GdSc5TeO12 (P1)

GdSc5TeO12 was built from Y6TeO12 (R-3) by replacing Y by Gd, then replacing 83.3% of the Gd by Sc in an ordered pattern.

Method
The geometry is from PBEsol (420 eV cutoff). Values from the hybrid HSE06 follow a separate relaxation.

Computing times, on virtual CPUs of a shared AMD EPYC server
Method | k-points | One run
PBEsol | 3×3×3 | 94 s on 1 CPU
r2SCAN | 3×3×3 | 1.7 min on 1 CPU
HSE06 | 3×3×3 | 3.1 min on 2 CPUs
HISS | 3×3×3 | 3.2 min on 2 CPUs
One run is the wall time to compute the 19-atom cell from scratch, at fixed geometry with those k-points, plus any analysis of its bands, orbitals and charges, which differs between methods. Semilocal runs correct the energies, forces and stresses of HSE06 and HISS for a coarse k-mesh, and a single run's time leaves them out.

Spin-orbit coupling is left out of the properties listed below, though the crystal holds Te. PBEsol: Without U the 4f levels lie too near the Fermi level. HSE06: An open 4f shell can settle in one of several states, which need not be the lowest. The HSE06 k-mesh is coarse, which can put its gap about 0.05 eV off. The spins were started parallel, and another order may lie lower.

Structure
Triclinic, P1 (No. 1), with a = 6.084 Å, b = 6.149 Å, c = 6.201 Å, α = 98.6°, β = 99.2°, γ = 99.0°
O (0.819, 0.408, 0.579), (0.172, 0.590, 0.436), (0.422, 0.570, 0.806), (0.608, 0.419, 0.178), (0.587, 0.830, 0.421), (0.421, 0.173, 0.590), (0.309, 0.983, 0.093), (0.685, 0.033, 0.909), (0.958, 0.101, 0.302), (0.043, 0.901, 0.699), (0.064, 0.301, 0.937), (0.917, 0.697, 0.051)
Sc (0.612, 0.150, 0.334), (0.393, 0.853, 0.672), (0.147, 0.324, 0.604), (0.852, 0.669, 0.400), (0.680, 0.382, 0.855)
Gd (0.315, 0.614, 0.136)
Te (0.994, 0.000, 0.998)

Stability
At 0 K, PBEsol finds no imaginary vibration at the zone centre. Its PBEsol energy of mixing from Gd6TeO12 and Sc6TeO12 in the R-3 structure is +15 meV/atom.

Properties
Property | PBEsol | HSE06
Band gap (eV) | 3.06 | 5.32
Formation energy (eV/atom) | −3.130 | −3.186
Spin moment per atom (μB) | 0.37 | 0.37
Volume per atom (Å³) | 11.71 | 11.82

In PBEsol the valence edge is mainly O p and Gd f.